Ag2InSb (Pmma)

This crystal was built from Ni2InSb (Pmc21; itself made from NiSi by substitution) by replacing Ni by Ag.

How was it computed?
The geometry is from PBE (VASP, 500 eV cutoff) under symmetry constraints. Values from the machine-learned potential MACE-MPA-0 follow a separate relaxation.

Computing times, on virtual CPUs of a shared server
Method | k-points | One run
PBE (VASP) | 10×6×8 | 2.4 min on 4 CPUs
r2SCAN+rVV10 (VASP) | 10×6×8 | 7.3 min on 12 CPUs
MACE-MPA-0 | n/a | under 1 s on 1 CPU
One run is the wall time to compute the 8-atom cell from scratch, at fixed geometry with those k-points, plus any analysis of its bands, orbitals and charges, which differs between methods.

The density of states is a broadened average over interpolated bands, and can be 20% or more from the value at the Fermi level itself.

What does the calculation predict?
Method | Formation energy (eV/atom) | Volume per atom (Å³) | Density of states at E_F (states/eV per atom)
PBE | 0.035 | 24.02 | 0.38
MACE-MPA-0 | 0.021 | 24.37 | n/a

It has no band gap in PBE. Local-orbital LDA in the program SIESTA disagrees on the volume per atom, giving 22.11 Å³.

What is known of its stability?
At 0 K, MACE-MPA-0 finds almost no stiffness against one strain. In PBE it is unstable against its elements.

Where are the atoms?
The crystal is orthorhombic (Pmma). Its primitive cell in fractional coordinates:
a, b, c = 4.352, 7.789, 5.668 Å; α, β, γ = 90°, 90°, 90°
Ag 0.5 0.5 0.5
Ag 0 0 0.5
Ag 0.5 0.5 0
Ag 0 0 0
In 0 0.3265 0.25
In 0 0.6735 0.75
Sb 0.5 0.1745 0.75
Sb 0.5 0.8255 0.25